Computed properties of KFeTi2O6 (P4/mmm)

This crystal was built from KScTi2O6 (P4/mmm; itself made from BaTiO3 by substitution) by replacing Sc by Fe.

PBE: plane-wave DFT, gave the structure
PET-OMat-S: machine-learned potential, relaxed for itself
r2SCAN: meta-GGA DFT, relaxed for itself

Computing times, on virtual CPUs of a shared Intel Xeon (Granite Rapids) server
Method | k-points | One run
PBE | 8×8×4 | 1.9 min on 1 CPU
r2SCAN | 8×8×4 | 1.9 min on 2 CPUs
HSE06 | 4×4×2 | 3.3 min on 2 CPUs
PET-OMat-S | n/a | under 1 s on 1 CPU
One run is the wall time to compute the 10-atom cell from scratch, at fixed geometry with those k-points, plus any analysis of its bands, orbitals and charges, which differs between methods.

A machine-learned potential finds that this structure, once disturbed, distorts and gains at least 200 meV per atom. The density of states is a broadened average over interpolated bands, and can be 20% or more from the value at the Fermi level itself. PBE often misses the gap of magnetic compounds like this one. Bulk KFeTi2O6 was computed with parallel spins. At its relaxed geometry under PBE, the lower of two antiparallel starts ends about 15 meV per magnetic atom higher, and no other order was tried.

The crystal is tetragonal (P4/mmm). Its primitive cell in fractional coordinates:
a, b, c = 3.883, 3.883, 7.674 Å; α, β, γ = 90°, 90°, 90°
O 0 0 0
O 0.5 0 0.7155
O 0 0.5 0.7155
O 0 0 0.5
O 0.5 0 0.2845
O 0 0.5 0.2845
K 0.5 0.5 0
Fe 0.5 0.5 0.5
Ti 0 0 0.7469
Ti 0 0 0.2531

Property | PBE | PET-OMat-S | r2SCAN
Formation energy (eV/atom) | −2.070 | n/a | −2.361
Spin moment per atom (μB) | 0.50 | n/a | 0.50
Volume per atom (Å³) | 11.57 | 11.76 | 11.25
Density of states at E_F (states/eV per atom) | 0.18 | n/a | 0.10
Highest phonon at Γ (cm⁻¹) | 759 | 690 | n/a

It has no band gap in PBE, and the states at the Fermi level are mainly Fe d and O p.

At 0 K, PBE finds it unstable, with imaginary vibration at the zone centre (down to 274i cm⁻¹).